Relaxed structures: Sn2Si3Ge5

One point defect at a time was put into Sn2Si3Ge5: Si vacancy (site 2 of 3); Ge-on-Si antisite (site 2 of 3); Ge vacancy (site 4 of 5). The perfect cell has 30 atoms. Its lattice was held, and the atoms relaxed.

A neutral Si vacancy (site 2 of 3) in Sn2Si3Ge5 (Cm), 30-atom cell, relaxed in PBE (Quantum ESPRESSO):
29
Lattice="6.8168 -6.1854 0.0036 6.8168 6.1854 0.0036 -4.953 0 8.8138" pbc="T T T"
Sn 6.763 -6.165 0.091
Sn 6.763 2.042 0.091
Ge 2.591 0.176 0.369
Ge 9.408 1.886 0.373
Sn 3.185 -2.062 1.776
Sn 9.862 -0.433 1.833
Sn 3.045 2.495 1.829
Ge 5.819 -2.062 2.349
Ge -1.193 -0.019 2.52
Ge 5.624 2.081 2.524
Si 6.162 -4.088 3.713
Si 6.162 -0.036 3.713
Si 6.211 4.124 3.761
Ge 1.825 -2.062 4.14
Ge 8.549 -0.038 4.176
Ge 1.732 2.1 4.172
Si 2.426 -4.155 5.315
Si 2.426 0.031 5.315
Si 2.315 4.124 5.461
Ge 4.837 -4.145 5.781
Ge 4.837 0.022 5.781
Ge 4.813 4.124 5.84
Si -1.297 -0.004 7.008
Si 5.52 2.066 7.012
Ge 5.177 -2.062 7.217
Ge 1.133 -4.109 7.381
Ge 1.133 -0.014 7.381
Ge 0.945 4.124 7.53
Sn 2.309 -2.062 8.734

A neutral Ge-on-Si antisite (site 2 of 3) in Sn2Si3Ge5 (Cm), 30-atom cell, relaxed in PBE (Quantum ESPRESSO):
30
Lattice="6.8168 -6.1854 0.0036 6.8168 6.1854 0.0036 -4.953 0 8.8138" pbc="T T T"
Ge 9.391 -2.062 0.307
Ge 2.61 0.007 0.261
Ge 9.427 2.055 0.265
Sn 3.13 -2.062 1.788
Sn 9.961 0.003 1.81
Sn 3.144 2.059 1.807
Ge 5.7 -2.062 2.429
Ge -1.093 -0.006 2.415
Ge 5.724 2.068 2.419
Si 6.218 -4.128 3.653
Si 6.218 0.005 3.653
Si 6.23 4.124 3.664
Ge 1.805 -2.062 4.108
Ge 8.611 -0.001 4.116
Ge 1.794 2.062 4.112
Si 2.451 -4.128 5.292
Si 2.451 0.004 5.292
Si 2.471 4.124 5.287
Ge 4.879 -4.163 5.698
Ge 4.879 0.04 5.698
Ge 4.899 4.124 5.717
Ge 5.549 -2.062 6.92
Si -1.268 -0.009 6.918
Si 5.549 2.07 6.922
Ge 1.125 -4.122 7.324
Ge 1.125 -0.001 7.324
Ge 1.18 4.124 7.331
Sn 1.819 -2.062 8.803
Sn 8.666 0.007 8.798
Sn 1.849 2.055 8.795

A neutral Ge vacancy (site 4 of 5) in Sn2Si3Ge5 (Cm), 30-atom cell, spin-polarized, relaxed in PBE (Quantum ESPRESSO):
29
Lattice="6.8168 -6.1854 0.0036 6.8168 6.1854 0.0036 -4.953 0 8.8138" pbc="T T T"
Sn 6.797 -2.099 0.027
Sn 6.797 2.099 0.027
Ge 9.466 -2.064 0.134
Ge 9.466 2.064 0.134
Ge 2.667 0 0.217
Sn 9.963 0 1.744
Sn 3.354 -2.057 1.777
Sn 3.354 2.057 1.777
Ge -1.065 0 2.329
Ge 5.939 -1.865 2.625
Ge 5.939 1.865 2.625
Si 6.28 -4.131 3.558
Si 6.28 4.131 3.558
Ge 8.286 0 3.886
Ge 1.86 -2.022 4.045
Ge 1.86 2.022 4.045
Si 2.435 -4.149 5.142
Si 2.435 4.149 5.142
Si 2.575 0 5.27
Ge 4.906 -4.158 5.597
Si 4.94 0 5.572
Ge 4.906 4.158 5.597
Si 5.561 -2.028 6.749
Si 5.561 2.028 6.749
Si -1.231 0 6.847
Ge 1.147 -4.111 7.199
Ge 1.147 4.111 7.199
Ge 1.183 0 7.296
Sn 8.7 0 8.711
